Ag6GaAlF12 (R-3m)

The starting structure is that of Ag3AlF6 (Fm-3m), with half of the Al replaced by Ga in one ordered arrangement.

VASP relaxed the cell in PBEsol, with PBE PAW potentials (F, Al, Ga_d, Ag), a 520 eV cutoff, Gaussian smearing of 0.1 eV. That geometry also served for the hybrid HSE06@PBE (GPAW) and revPBE (Quantum ESPRESSO). A copy was also relaxed with the machine-learned potential PET-MAD-S 1.6.

Computing times, on virtual CPUs of a shared server
Method | k-points | One run
PBEsol (VASP) | 4×4×4 | not given
revPBE (Quantum ESPRESSO) | 4×4×4 | 4 min on 8 CPUs
HSE06@PBE (GPAW) | 2×2×2 | not given
PET-MAD-S 1.6 | n/a | under 1 s on 1 CPU
One run is the wall time to compute the 20-atom cell from scratch, at fixed geometry with those k-points, plus any analysis of its bands, orbitals and charges, which differs between methods.

A machine-learned potential finds that this structure, once disturbed, distorts and gains at least 76 meV per atom.

Band gap (eV): PBEsol gives 0.59, HSE06@PBE gives 2.52, revPBE gives 0.91
Formation energy (eV/atom): PBEsol gives −1.694, PET-MAD-S 1.6 gives −2.001
Volume per atom (Å³): PBEsol gives 13.74, PET-MAD-S 1.6 gives 13.90
Harmonic-mean electron mass (m_e): PBEsol gives 0.502

In PBEsol the gap is direct; the valence edge is mainly Ag d and F p.

At 0 K, PET-MAD-S 1.6 finds it unstable, with imaginary vibration at the zone centre (down to 133i cm⁻¹).

The crystal is trigonal (R-3m). Its primitive cell in extended XYZ format, in Å:
20
Lattice="3.118 5.4006 0 -3.118 5.4006 0 0 -3.6004 8.1601" pbc="T T T"
F 1.358 2.816 3.005
F 1.872 6.12 1.079
F -1.872 6.12 1.079
F -1.358 2.816 3.005
F 0 9.362 1.079
F 0 5.168 3.005
F -1.872 1.081 7.081
F -1.358 4.384 5.155
F 1.358 4.384 5.155
F 1.872 1.081 7.081
F 0 2.033 5.155
F 0 -2.161 7.081
Al 0 0 0
Ga 0 3.6 4.08
Ag 0 3.6 1.034
Ag 0 0 3.24
Ag 0 7.201 1.703
Ag 0 7.201 4.92
Ag 0 3.6 7.126
Ag 0 0 6.457